Relaxed structures: Ta3MoO6

A uniaxial stress strained Ta3MoO6 along [0001]. Positive strain is tensile. The atoms and the rest of the lattice relaxed, so that the only stress is the imposed one.

Ta3MoO6 (R3), -0.5% uniaxial strain along [0001], relaxed in PBEsol (VASP):
{"group": "R3", "cell": {"a": 4.835, "c": 16.489}, "sites": [["Mo", "3a", 0, 0, 0.8361], ["O", "9b", 0.0022, 0.664, 0.4156], ["O", "9b", 0.0069, 0.3393, 0.9178], ["Ta", "3a", 0, 0, 0.1629], ["Ta", "3a", 0, 0, 0.3375], ["Ta", "3a", 0, 0, 0.6632]]}

Ta3MoO6 (R3), +0.5% uniaxial strain along [0001], relaxed in PBEsol (VASP):
{"group": "R3", "cell": {"a": 4.816, "c": 16.655}, "sites": [["Mo", "3a", 0, 0, 0.836], ["O", "9b", 0.0028, 0.6726, 0.7489], ["O", "9b", 0.0076, 0.3396, 0.9179], ["Ta", "3a", 0, 0, 0.163], ["Ta", "3a", 0, 0, 0.3373], ["Ta", "3a", 0, 0, 0.6633]]}

Ta3MoO6 (R3), +1% uniaxial strain along [0001], relaxed in PBEsol (VASP):
{"group": "R3", "cell": {"a": 4.808, "c": 16.738}, "sites": [["Mo", "3a", 0, 0, 0.836], ["O", "9b", 0.0028, 0.673, 0.7489], ["O", "9b", 0.0079, 0.3398, 0.9179], ["Ta", "3a", 0, 0, 0.1631], ["Ta", "3a", 0, 0, 0.3373], ["Ta", "3a", 0, 0, 0.6633]]}

Ta3MoO6 (R3), +1% uniaxial strain along [0001], other dimensions held, relaxed in PBEsol (VASP):
{"group": "R3", "cell": {"a": 4.825, "c": 16.738}, "sites": [["Mo", "3a", 0, 0, 0.836], ["O", "9b", 0.0029, 0.6734, 0.7488], ["O", "9b", 0.0083, 0.3406, 0.918], ["Ta", "3a", 0, 0, 0.1631], ["Ta", "3a", 0, 0, 0.3373], ["Ta", "3a", 0, 0, 0.6632]]}
